BeCdSe2 (Pmc21)

BeCdSe2 was modelled from MgCdSe2 (Pmc21) by replacing Mg by Be.

The geometry is from r2SCAN (our DFT code, 500 eV cutoff) under symmetry constraints. Single-point runs followed with the hybrid HSE06 (our DFT code). Values from PBEsol (our DFT code) follow a separate relaxation.

Computing times, on virtual CPUs of a shared AMD EPYC server
Method | k-points | One run
r2SCAN (our DFT code) | 6×3×4 | 52 s on 1 CPU
PBEsol (our DFT code) | 6×3×4 | 26 s on 1 CPU
LAK (VASP) | 6×3×4 | not given
MGGAC (VASP) | 6×3×4 | not given
DD-RSH-CAM (VASP) | 3×2×2 | not given
HSE06 (our DFT code) | 4×2×3 | 1.7 min on 1 CPU
One run is the wall time to compute the 8-atom cell from scratch, at fixed geometry with those k-points, plus any analysis of its bands, orbitals and charges, which differs between methods. One run of DD-RSH-CAM (VASP) leaves out the run for its permittivity. Semilocal runs correct the energies, forces and stresses of HSE06 (our DFT code) for a coarse k-mesh, and a single run's time leaves them out.

For the thermal conductivity, force constants were fitted to randomly displaced supercells, with k-meshes of their own, for the phonons' Boltzmann equation with three-phonon, four-phonon and isotope scattering. The crystal is perfect, ordered and at its 0 K volume, and conduction and scattering by electrons are left out. With r2SCAN or PBEsol, half of about 90 measured crystals came within a fifth and nine in ten within a factor of 2, not counting the softest and most anharmonic, for which no value is given. A random alloy can conduct several times less than an ordered one, and tens of times less if its masses differ widely. A learned potential lacks long-range dipole forces, and is typically 10 to 25% from DFT. The HSE06 k-mesh is coarse, which can put its gap about 0.05 eV off.

{"space_group": "Pmc21 (No. 26)", "abc_angstrom": [3.899, 7.018, 6.549], "angles": [90, 90, 90], "sites": [["Be", "2a", 0, 0.1552, 0.9999], ["Se", "2a", 0, 0.1263, 0.3426], ["Se", "2b", 0.5, 0.6921, 0.4088], ["Cd", "2b", 0.5, 0.6742, 0.0064]]}

Band gap (eV): r2SCAN gives 2.06, HSE06 gives 2.50, PBEsol gives 1.51
Formation energy (eV/atom): r2SCAN gives −0.798, PBEsol gives −0.639
Volume per atom (Å³): r2SCAN gives 22.40, PBEsol gives 21.86
Mean lattice thermal conductivity at 300 K (W/(m K)): r2SCAN gives 8.65, PBEsol gives 8.89

In r2SCAN the gap is direct; the valence edge is mainly Se p; the conduction edge is mainly Cd s and Se s.

At 0 K, r2SCAN finds no imaginary vibration at the zone centre.